Crystal record: Pb3Cd2SeTe4 (R-3m)

The starting structure is that of PbTe (Fm-3m), with 1/5 of the Te replaced by Se and 2/5 of the Pb replaced by Cd in one ordered arrangement.

Structure relaxed by PBEsol in the program VASP. Relaxed separately: the machine-learned potential MACE-MPA-0.

Computing times, on virtual CPUs of a shared server
Method | k-points | One run
PBEsol (VASP) | 7×7×7 | 4.6 min on 2 CPUs
MACE-MPA-0 | n/a | under 1 s on 1 CPU
One run is the wall time to compute the 10-atom cell from scratch, at fixed geometry with those k-points, plus any analysis of its bands, orbitals and charges, which differs between methods.

The crystal is trigonal (R-3m). Its primitive cell in fractional coordinates:
a, b, c = 4.396, 4.396, 17.953 Å; α, β, γ = 97.03°, 97.03°, 60°
Se 0 0 0
Cd 0.9007 0.9007 0.702
Cd 0.0993 0.0993 0.298
Te 0.5978 0.5978 0.7935
Te 0.2033 0.2033 0.61
Te 0.7967 0.7967 0.39
Te 0.4022 0.4022 0.2065
Pb 0.5 0.5 0.5
Pb 0.6984 0.6984 0.0951
Pb 0.3016 0.3016 0.9049

Cd has 6 Te at 3.01 to 3.02 Å.

Property | PBEsol | MACE-MPA-0
Formation energy (eV/atom) | −0.357 | −0.412
Volume per atom (Å³) | 29.74 | 31.57
Bulk modulus (GPa) | n/a | 42

It has no band gap in PBEsol.

At 0 K, MACE-MPA-0 finds no imaginary vibration in a supercell of 40 atoms.